Relaxed structures: Mg18Te17S

A second S atom was put on Te sites at different distances from the first, in S-doped MgTe. All runs used one cell of 36 atoms, in which the atoms and the lattice relaxed.

Mg18Te17S (R3m), relaxed in r2SCAN (VASP):
{"group": "R3m", "cell": {"a": 13.621, "c": 22.179}, "sites": [["Mg", "3a", 0, 0, 0.2228], ["Mg", "3a", 0, 0, 0.5437], ["Mg", "3a", 0, 0, 0.8906], ["Mg", "9b", 0.2026, 0.1013, 0.3947], ["Mg", "9b", 0.2211, 0.1106, 0.7216], ["Mg", "9b", 0.2217, 0.4435, 0.7236], ["Mg", "18c", 0.0014, 0.3343, 0.8904], ["S", "3a", 0, 0, 0.4306], ["Te", "3a", 0, 0, 0.0978], ["Te", "3a", 0, 0, 0.7647], ["Te", "9b", 0.2176, 0.1088, 0.5949], ["Te", "9b", 0.2198, 0.1099, 0.2679], ["Te", "9b", 0.222, 0.444, 0.5982], ["Te", "18c", 0.0001, 0.3297, 0.4309]]}

Mg18Te17S (R3m), relaxed in PBEsol (VASP):
{"group": "R3m", "cell": {"a": 13.591, "c": 22.064}, "sites": [["Mg", "3a", 0, 0, 0.2227], ["Mg", "3a", 0, 0, 0.5435], ["Mg", "3a", 0, 0, 0.8909], ["Mg", "9b", 0.2025, 0.1012, 0.3951], ["Mg", "9b", 0.221, 0.1105, 0.7216], ["Mg", "9b", 0.2217, 0.4433, 0.7237], ["Mg", "18c", 0.0016, 0.3345, 0.8905], ["S", "3a", 0, 0, 0.4304], ["Te", "3a", 0, 0, 0.0974], ["Te", "3a", 0, 0, 0.7648], ["Te", "9b", 0.2174, 0.1087, 0.5947], ["Te", "9b", 0.2197, 0.1099, 0.268], ["Te", "9b", 0.2219, 0.4437, 0.598], ["Te", "18c", 0, 0.3296, 0.4307]]}

Mg9Te8S (Cm), close pair, relaxed in r2SCAN (VASP):
{"group": "Cm", "cell": {"a": 16.613, "b": 13.529, "c": 10.716, "beta": 105.24}, "sites": [["Mg", "2a", 0.0405, 0.5, 0.7899], ["Mg", "2a", 0.1102, 0.5, 0.3911], ["Mg", "2a", 0.2179, 0, 0.086], ["Mg", "2a", 0.2811, 0, 0.747], ["Mg", "2a", 0.3914, 0.5, 0.4436], ["Mg", "2a", 0.4453, 0.5, 0.0538], ["Mg", "4b", 0.0686, 0.1511, 0.7822], ["Mg", "4b", 0.1125, 0.1663, 0.3864], ["Mg", "4b", 0.2235, 0.332, 0.109], ["Mg", "4b", 0.2787, 0.3352, 0.7246], ["Mg", "4b", 0.3878, 0.1664, 0.4433], ["Mg", "4b", 0.4453, 0.1538, 0.0385], ["S", "2a", 0.1585, 0, 0.8466], ["S", "2a", 0.4255, 0, 0.9025], ["Te", "2a", 0.1006, 0, 0.23], ["Te", "2a", 0.2645, 0.5, 0.5684], ["Te", "2a", 0.32, 0.5, 0.1795], ["Te", "2a", 0.485, 0, 0.5207], ["Te", "4b", 0.0954, 0.3353, 0.2323], ["Te", "4b", 0.1482, 0.3341, 0.8459], ["Te", "4b", 0.2641, 0.1629, 0.578], ["Te", "4b", 0.3209, 0.163, 0.1726], ["Te", "4b", 0.4359, 0.332, 0.9], ["Te", "4b", 0.4888, 0.3337, 0.5175]]}

Mg9Te8S (Cm), close pair, relaxed in PBEsol (VASP):
{"group": "Cm", "cell": {"a": 16.536, "b": 13.5, "c": 10.679, "beta": 105.07}, "sites": [["Mg", "2a", 0.0399, 0.5, 0.79], ["Mg", "2a", 0.1104, 0.5, 0.3911], ["Mg", "2a", 0.218, 0, 0.0858], ["Mg", "2a", 0.2813, 0, 0.7472], ["Mg", "2a", 0.3921, 0.5, 0.4433], ["Mg", "2a", 0.4451, 0.5, 0.0538], ["Mg", "4b", 0.0693, 0.1509, 0.7821], ["Mg", "4b", 0.1124, 0.1664, 0.3863], ["Mg", "4b", 0.2236, 0.3317, 0.1086], ["Mg", "4b", 0.2789, 0.3355, 0.7248], ["Mg", "4b", 0.3875, 0.1663, 0.4431], ["Mg", "4b", 0.4456, 0.1538, 0.038], ["S", "2a", 0.1588, 0, 0.8466], ["S", "2a", 0.425, 0, 0.9027], ["Te", "2a", 0.1005, 0, 0.2303], ["Te", "2a", 0.2648, 0.5, 0.5682], ["Te", "2a", 0.3195, 0.5, 0.1797], ["Te", "2a", 0.4849, 0, 0.5211], ["Te", "4b", 0.0952, 0.3352, 0.2323], ["Te", "4b", 0.1477, 0.3344, 0.8455], ["Te", "4b", 0.2637, 0.1628, 0.5786], ["Te", "4b", 0.321, 0.1628, 0.1727], ["Te", "4b", 0.4362, 0.332, 0.9], ["Te", "4b", 0.4887, 0.3331, 0.5182]]}

Mg9Te8S (Cm), middle pair, relaxed in r2SCAN (VASP):
{"group": "Cm", "cell": {"a": 16.61, "b": 13.525, "c": 10.72, "beta": 105.24}, "sites": [["Mg", "2a", 0.0442, 0.5, 0.7909], ["Mg", "2a", 0.1105, 0.5, 0.3911], ["Mg", "2a", 0.2206, 0, 0.1118], ["Mg", "2a", 0.2933, 0, 0.7374], ["Mg", "2a", 0.3858, 0.5, 0.417], ["Mg", "2a", 0.4335, 0.5, 0.0647], ["Mg", "4b", 0.0558, 0.1653, 0.779], ["Mg", "4b", 0.1129, 0.1691, 0.3869], ["Mg", "4b", 0.234, 0.3474, 0.1147], ["Mg", "4b", 0.2765, 0.3356, 0.7199], ["Mg", "4b", 0.3896, 0.1669, 0.4411], ["Mg", "4b", 0.4465, 0.1521, 0.0418], ["S", "2a", 0.3205, 0.5, 0.1786], ["S", "2a", 0.4308, 0, 0.904], ["Te", "2a", 0.0928, 0, 0.2348], ["Te", "2a", 0.1574, 0, 0.8462], ["Te", "2a", 0.2673, 0.5, 0.5617], ["Te", "2a", 0.486, 0, 0.5216], ["Te", "4b", 0.1003, 0.3372, 0.23], ["Te", "4b", 0.1509, 0.3374, 0.851], ["Te", "4b", 0.266, 0.1646, 0.5733], ["Te", "4b", 0.3218, 0.1679, 0.1749], ["Te", "4b", 0.4288, 0.3324, 0.907], ["Te", "4b", 0.4855, 0.3354, 0.5107]]}

Mg9Te8S (Cm), middle pair, relaxed in PBEsol (VASP):
{"group": "Cm", "cell": {"a": 16.533, "b": 13.496, "c": 10.682, "beta": 105.06}, "sites": [["Mg", "2a", 0.0443, 0.5, 0.7915], ["Mg", "2a", 0.1105, 0.5, 0.3913], ["Mg", "2a", 0.2202, 0, 0.112], ["Mg", "2a", 0.2939, 0, 0.7372], ["Mg", "2a", 0.3865, 0.5, 0.416], ["Mg", "2a", 0.4333, 0.5, 0.0643], ["Mg", "4b", 0.0559, 0.1651, 0.7793], ["Mg", "4b", 0.113, 0.1694, 0.3868], ["Mg", "4b", 0.2345, 0.3474, 0.1144], ["Mg", "4b", 0.2764, 0.3358, 0.7193], ["Mg", "4b", 0.3896, 0.167, 0.4406], ["Mg", "4b", 0.4469, 0.152, 0.0416], ["S", "2a", 0.3203, 0.5, 0.1784], ["S", "2a", 0.4306, 0, 0.9045], ["Te", "2a", 0.0921, 0, 0.2352], ["Te", "2a", 0.1576, 0, 0.8462], ["Te", "2a", 0.2677, 0.5, 0.5611], ["Te", "2a", 0.4858, 0, 0.5224], ["Te", "4b", 0.1004, 0.3372, 0.2298], ["Te", "4b", 0.1507, 0.3373, 0.8512], ["Te", "4b", 0.2658, 0.1645, 0.5734], ["Te", "4b", 0.3216, 0.1678, 0.1745], ["Te", "4b", 0.4284, 0.3324, 0.9074], ["Te", "4b", 0.4854, 0.3355, 0.5114]]}

Mg9Te8S (R3m), far pair, relaxed in r2SCAN (VASP):
{"group": "R3m", "cell": {"a": 13.525, "c": 22.004}, "sites": [["Mg", "3a", 0, 0, 0.2102], ["Mg", "3a", 0, 0, 0.5568], ["Mg", "3a", 0, 0, 0.8771], ["Mg", "9b", 0.2022, 0.1011, 0.0598], ["Mg", "9b", 0.2034, 0.1017, 0.7285], ["Mg", "9b", 0.2219, 0.1109, 0.3884], ["Mg", "18c", 0.0006, 0.3347, 0.2242], ["S", "3a", 0, 0, 0.0967], ["S", "3a", 0, 0, 0.7642], ["Te", "3a", 0, 0, 0.4313], ["Te", "9b", 0.2153, 0.1077, 0.9315], ["Te", "9b", 0.2177, 0.1089, 0.2617], ["Te", "9b", 0.2203, 0.1101, 0.6017], ["Te", "18c", 0.0036, 0.3336, 0.7639]]}

Mg9Te8S (R3m), far pair, relaxed in PBEsol (VASP):
{"group": "R3m", "cell": {"a": 13.497, "c": 21.887}, "sites": [["Mg", "3a", 0, 0, 0.21], ["Mg", "3a", 0, 0, 0.5569], ["Mg", "3a", 0, 0, 0.877], ["Mg", "9b", 0.2022, 0.1011, 0.0602], ["Mg", "9b", 0.2033, 0.1017, 0.7289], ["Mg", "9b", 0.2219, 0.1109, 0.3884], ["Mg", "18c", 0.0007, 0.335, 0.2244], ["S", "3a", 0, 0, 0.0965], ["S", "3a", 0, 0, 0.764], ["Te", "3a", 0, 0, 0.4311], ["Te", "9b", 0.215, 0.1075, 0.9316], ["Te", "9b", 0.2176, 0.1088, 0.2613], ["Te", "9b", 0.2204, 0.1102, 0.6018], ["Te", "18c", 0.0035, 0.3335, 0.7636]]}
